Relaxed structures: GeSiO4

The Si and Ge atoms of GeSiO4 were arranged in different patterns on the sites that they share. All patterns used one cell of 24 atoms with 8 of these sites, and the atoms and the lattice relaxed.

GeSiO4 (Cm), Cm order with 75% unlike pairs, relaxed in PBE (GPAW):
{"group": "Cm", "cell": {"a": 9.901, "b": 10.507, "c": 5.138, "beta": 120.81}, "sites": [["Ge", "4b", 0.3953, 0.1536, 0.1478], ["O", "2a", 0.1568, 0.5, 0.8554], ["O", "2a", 0.3107, 0, 0.0172], ["O", "4b", 0.0669, 0.3247, 0.1255], ["O", "4b", 0.2525, 0.2631, 0.9036], ["O", "4b", 0.446, 0.1822, 0.5269], ["Si", "4b", 0.1055, 0.3514, 0.8544]]}

GeSiO4 (Cc), relaxed in PBE (GPAW):
{"group": "Cc", "cell": {"a": 9.922, "b": 10.536, "c": 9.849, "beta": 117.48}, "sites": [["Ge", "4a", 0.1762, 0.4135, 0.8299], ["Ge", "4a", 0.3213, 0.3813, 0.1896], ["O", "4a", 0.1708, 0.4238, 0.0081], ["O", "4a", 0.2026, 0.0772, 0.9792], ["O", "4a", 0.2368, 0.2607, 0.8051], ["O", "4a", 0.2773, 0.0251, 0.7539], ["O", "4a", 0.3099, 0.2206, 0.2373], ["O", "4a", 0.3103, 0.4736, 0.3341], ["O", "4a", 0.4916, 0.0546, 0.1818], ["O", "4a", 0.4966, 0.405, 0.1857], ["Si", "4a", 0.1773, 0.1148, 0.8072], ["Si", "4a", 0.3202, 0.083, 0.1627]]}

GeSiO4 (Cm), Cm order with 50% unlike pairs, relaxed in PBE (GPAW):
{"group": "Cm", "cell": {"a": 9.936, "b": 10.532, "c": 9.926, "beta": 117.62}, "sites": [["Ge", "4b", 0.073, 0.1536, 0.6813], ["Ge", "4b", 0.4254, 0.3473, 0.3148], ["O", "2a", 0.0609, 0.5, 0.2189], ["O", "2a", 0.063, 0, 0.7518], ["O", "2a", 0.47, 0, 0.8101], ["O", "2a", 0.4985, 0.5, 0.3057], ["O", "4b", 0.0456, 0.2611, 0.2889], ["O", "4b", 0.0499, 0.2619, 0.8034], ["O", "4b", 0.2352, 0.3248, 0.1745], ["O", "4b", 0.2534, 0.1814, 0.6909], ["O", "4b", 0.4276, 0.3208, 0.4929], ["O", "4b", 0.4392, 0.1734, 0.9928], ["Si", "4b", 0.069, 0.3527, 0.1687], ["Si", "4b", 0.4266, 0.1482, 0.8234]]}

GeSiO4 (Cm), Cm order with 25% unlike pairs, relaxed in PBE (GPAW):
{"group": "Cm", "cell": {"a": 10.279, "b": 10.202, "c": 9.92, "beta": 118.54}, "sites": [["Ge", "4b", 0.1014, 0.1632, 0.6769], ["Ge", "4b", 0.4368, 0.1583, 0.8141], ["O", "2a", 0.0508, 0.5, 0.2365], ["O", "2a", 0.1437, 0, 0.7449], ["O", "2a", 0.4338, 0.5, 0.295], ["O", "2a", 0.4737, 0, 0.7651], ["O", "4b", 0.0811, 0.2413, 0.8247], ["O", "4b", 0.223, 0.3124, 0.213], ["O", "4b", 0.263, 0.2229, 0.6735], ["O", "4b", 0.4396, 0.164, 0.9937], ["O", "4b", 0.4427, 0.3164, 0.4965], ["O", "4b", 0.4988, 0.2523, 0.2674], ["Si", "4b", 0.0539, 0.3493, 0.178], ["Si", "4b", 0.3996, 0.3458, 0.3162]]}
